Relaxed structures: SnGeSiN4

Biaxial strain was applied to SnGeSiN4 in the (001) plane. Positive strain is tensile. Indices refer to the conventional cell of the ordered crystal (Pm). The atoms and the rest of the lattice relaxed, so that the only stress is the imposed one.

SnGeSiN4 (Pm), -2% biaxial strain in the (001) plane, relaxed in PBE (VASP):
{"group": "Pm", "cell": {"a": 8.041, "b": 3.083, "c": 8.322, "beta": 118.17}, "sites": [["Ge", "1b", 0.7742, 0.5, 0.5894], ["Ge", "1b", 0.8464, 0.5, 0.2462], ["N", "1a", 0.2976, 0, 0.988], ["N", "1a", 0.3089, 0, 0.6518], ["N", "1a", 0.7068, 0, 0.6637], ["N", "1a", 0.9898, 0, 0.3032], ["N", "1b", 0.0357, 0.5, 0.6907], ["N", "1b", 0.3038, 0.5, 0.358], ["N", "1b", 0.6711, 0.5, 0.0031], ["N", "1b", 0.6812, 0.5, 0.341], ["Si", "1a", 0.1614, 0, 0.7518], ["Si", "1a", 0.2358, 0, 0.4186], ["Sn", "1a", 0.5888, 0, 0.8321], ["Sn", "1b", 0.3986, 0.5, 0.1625]]}

SnGeSiN4 (Pm), -1% biaxial strain in the (001) plane, relaxed in PBE (VASP):
{"group": "Pm", "cell": {"a": 8.123, "b": 3.114, "c": 8.295, "beta": 118.67}, "sites": [["Ge", "1b", 0.7788, 0.5, 0.5937], ["Ge", "1b", 0.8443, 0.5, 0.2462], ["N", "1a", 0.3001, 0, 0.9897], ["N", "1a", 0.3082, 0, 0.6504], ["N", "1a", 0.7129, 0, 0.6681], ["N", "1a", 0.9862, 0, 0.3016], ["N", "1b", 0.0387, 0.5, 0.6912], ["N", "1b", 0.2984, 0.5, 0.3545], ["N", "1b", 0.6681, 0.5, 0.001], ["N", "1b", 0.6819, 0.5, 0.3427], ["Si", "1a", 0.1635, 0, 0.7517], ["Si", "1a", 0.2313, 0, 0.4148], ["Sn", "1a", 0.5883, 0, 0.8305], ["Sn", "1b", 0.3993, 0.5, 0.1638]]}

SnGeSiN4 (Pm), +1% biaxial strain in the (001) plane, relaxed in PBE (VASP):
{"group": "Pm", "cell": {"a": 8.238, "b": 3.177, "c": 8.288, "beta": 119.66}, "sites": [["Ge", "1b", 0.2459, 0.5, 0.8404], ["Ge", "1b", 0.6021, 0.5, 0.7879], ["N", "1a", 0.2984, 0, 0.9795], ["N", "1a", 0.6479, 0, 0.3068], ["N", "1a", 0.6762, 0, 0.7238], ["N", "1a", 0.9937, 0, 0.3055], ["N", "1b", 0.3457, 0.5, 0.6833], ["N", "1b", 0.3474, 0.5, 0.2878], ["N", "1b", 0.6929, 0.5, 0.0443], ["N", "1b", 0.9963, 0.5, 0.6629], ["Si", "1a", 0.4075, 0, 0.2223], ["Si", "1a", 0.7521, 0, 0.1675], ["Sn", "1a", 0.827, 0, 0.5875], ["Sn", "1b", 0.167, 0.5, 0.4006]]}

SnGeSiN4 (Pm), +2% biaxial strain in the (001) plane, relaxed in PBE (VASP):
{"group": "Pm", "cell": {"a": 8.211, "b": 3.209, "c": 8.272, "beta": 118.97}, "sites": [["Ge", "1b", 0.1861, 0.5, 0.7921], ["Ge", "1b", 0.593, 0.5, 0.8385], ["N", "1a", 0.0488, 0, 0.7285], ["N", "1a", 0.3122, 0, 0.3081], ["N", "1a", 0.6592, 0, 0.3061], ["N", "1a", 0.6795, 0, 0.9764], ["N", "1b", 0.3371, 0.5, 0.684], ["N", "1b", 0.3528, 0.5, 0.0468], ["N", "1b", 0.6673, 0.5, 0.6609], ["N", "1b", 0.9388, 0.5, 0.2829], ["Si", "1a", 0.4169, 0, 0.1694], ["Si", "1a", 0.8139, 0, 0.218], ["Sn", "1a", 0.7623, 0, 0.5873], ["Sn", "1b", 0.2322, 0.5, 0.401]]}

SnGeSiN4 (Pm), +2% biaxial strain in the (001) plane, other dimensions held, relaxed in PBE (VASP):
{"group": "Pm", "cell": {"a": 8.308, "b": 3.209, "c": 8.37, "beta": 119.65}, "sites": [["Ge", "1b", 0.2434, 0.5, 0.8385], ["Ge", "1b", 0.6006, 0.5, 0.789], ["N", "1a", 0.2998, 0, 0.978], ["N", "1a", 0.6491, 0, 0.3065], ["N", "1a", 0.672, 0, 0.7223], ["N", "1a", 0.9961, 0, 0.3085], ["N", "1b", 0.3441, 0.5, 0.683], ["N", "1b", 0.3478, 0.5, 0.2848], ["N", "1b", 0.6965, 0.5, 0.0458], ["N", "1b", 0.9929, 0.5, 0.6671], ["Si", "1a", 0.4086, 0, 0.2196], ["Si", "1a", 0.7551, 0, 0.1693], ["Sn", "1a", 0.8248, 0, 0.5882], ["Sn", "1b", 0.1692, 0.5, 0.3995]]}
